Crystal record: Y2Nb2C3 (C2/m)

The starting structure is a calculated one, made by putting other elements into a structure from the Materials Project or the Crystallography Open Database and relaxing it with the learned potential PET-OMat.

Structure relaxed by r2SCAN in our DFT code. Also run on that structure: the hybrid HSE06 (our DFT code) and the hybrid HISS+SOC (our DFT code). Relaxed separately: PBEsol (our DFT code).

Computing times, on virtual CPUs of a shared AMD EPYC server
Method | k-points | One run
r2SCAN (our DFT code) | 13×13×8 | 2.1 min on 1 CPU
r2SCAN (VASP) | 13×13×8 | not given
PBEsol (our DFT code) | 13×13×8 | 82 s on 1 CPU
v2-sregTM (VASP) | 13×13×8 | not given
r2SCAN+D3(BJ) (our DFT code) | 13×13×8 | 84 s on 1 CPU
HISS+SOC (our DFT code) | 12×12×8 | 4.9 min on 16 CPUs
HSE06 (our DFT code) | 12×12×8 | 81 s on 12 CPUs
One run is the wall time to compute the 7-atom cell from scratch, at fixed geometry with those k-points, plus any analysis of its bands, orbitals and charges, which differs between methods.

The formation energy's elemental references include diamond-cubic C. HSE06 tends to make a metal's bands too wide and its moments too large, so a GGA is often nearer to measurement. HISS+SOC tends to make a metal's bands too wide and its moments too large, so a GGA is often nearer to measurement. HISS is a doubly range-separated hybrid on PBE, with exact exchange only at middle range. The density of states is a broadened average over interpolated bands, and can be 20% or more from the value at the Fermi level itself.

The crystal is monoclinic (C2/m). Its primitive cell in extended XYZ format, in Å:
7
Lattice="5.8621 -1.7031 -0.0201 5.8621 1.7031 -0.0201 -1.7977 0 5.5099" pbc="T T T"
C 0 0 0
C 1.674 0 4.013
C 8.253 0 1.457
Y 4.266 0 0.887
Y 5.66 0 4.583
Nb 1.141 0 1.839
Nb 8.786 0 3.631

At 0 K, PBEsol finds no imaginary vibration at the zone centre.

Property | Method and value
Formation energy (eV/atom) | r2SCAN gives −0.637, PBEsol gives −0.514
Volume per atom (Å³) | r2SCAN gives 15.70, PBEsol gives 15.26
Bulk modulus (GPa) | PBEsol gives 154
Density of states at E_F (states/eV per atom) | r2SCAN gives 0.44, HSE06 gives 0.32, PBEsol gives 0.51, HISS+SOC gives 0.29
Shear modulus (GPa) | PBEsol gives 108
Debye temperature from elasticity (K) | PBEsol gives 554
Highest phonon at Γ (cm⁻¹) | PBEsol gives 625

It has no band gap in r2SCAN, and the states at the Fermi level are mainly Nb d and Y d. It has none in HISS+SOC or HSE06 either. The machine-learned potential MACE-MPA-0 disagrees on the shear modulus, giving 77 GPa.